Crystal record: Co8Pt4Ge5 (I4/m)

The starting structure is that of Pt12Si5 (I4/m), with the Pt on one of its sites replaced by Co, and Si replaced by Ge.

VASP relaxed the atoms and the lattice in PBE, with PBE PAW potentials (Co, Ge_d, Pt), a 520 eV cutoff, Gaussian smearing of 0.1 eV and 6×6×6 k-points along the computed cell's own vectors. The spins are collinear and spin–orbit coupling is left out, so no moment has an orbital part. An atom's moment is the part within a sphere round it, so the atoms' moments needn't add up to the cell's. In a test, such moments on V to Ni lay typically 0.2 to 0.4 μB from measured ordered moments. In a test, a search of spin orders like the one below ended with antiparallel spins for three in four known antiferromagnets, and with parallel ones for seven in eight ferromagnets.

Computing times, on virtual CPUs of a shared server
Method | k-points | Work | Runs | Total CPU time
PBE (VASP) | 6×6×6 | 1 cell of 17 atoms, relaxed | 5 | 7.8 h
A total includes any relaxation, mostly from another method's geometry, and further runs for band edges, spin states, other properties or references, whose cells and meshes can differ.

The PBE formation energy is against the pure elements, each relaxed by the same method, and has no fitted corrections. In a test on known compounds, such values lay typically 0.05 eV per atom from measured enthalpies, and over 0.18 in one case of ten. It doesn't show whether the crystal is stable against other compounds.

Property | Method and value
Net spin moment of the 17-atom cell | PBE gives 5.45 μB
Formation energy | PBE gives −0.115 eV/atom
Volume | PBE gives 13.34 Å³ per atom

In PBE the state given has parallel spins, and no gap or one of under 0.1 eV. Its spins started with sizes of 2.5 μB on Co. The crystal was first relaxed from a start with parallel spins, and two other patterns of signs were then tried at that geometry. The first state is the one given. The nearest other had no atom with a moment of 0.1 μB or more, with a net moment of 0.00 μB for this cell, and lay 18 meV per atom of Co above it. An order that wasn't tried may lie lower. The relaxation kept the symmetry of the atoms and their starting spins. Any distortions of under 0.02 Å were then averaged out.

The crystal is tetragonal (I4/m). Its 17-atom cell in JSON:
{"lattice_angstrom": [[-4.5419, 4.5419, 2.7493], [4.5419, -4.5419, 2.7493], [4.5419, 4.5419, -2.7493]], "species": ["Co", "Co", "Co", "Co", "Co", "Co", "Co", "Co", "Ge", "Ge", "Ge", "Ge", "Ge", "Pt", "Pt", "Pt", "Pt"], "fractional": [[0.4314, 0.1354, 0.0689], [0.0665, 0.3625, 0.9311], [0.3625, 0.4314, 0.296], [0.8646, 0.9335, 0.296], [0.5686, 0.8646, 0.9311], [0.9335, 0.6375, 0.0689], [0.6375, 0.5686, 0.704], [0.1354, 0.0665, 0.704], [0.1972, 0.4082, 0.6054], [0.5918, 0.1972, 0.789], [0.4082, 0.8028, 0.211], [0.8028, 0.5918, 0.3946], [0.0, 0.0, 0.0], [0.3409, 0.0757, 0.4165], [0.9243, 0.3409, 0.2652], [0.0757, 0.6591, 0.7348], [0.6591, 0.9243, 0.5835]]}

Spin moments in μB, in the same order of atoms:
PBE: 0.70 0.70 0.70 0.70 0.70 0.70 0.70 0.70 −0.05 −0.05 −0.05 −0.05 −0.06 0.07 0.07 0.07 0.07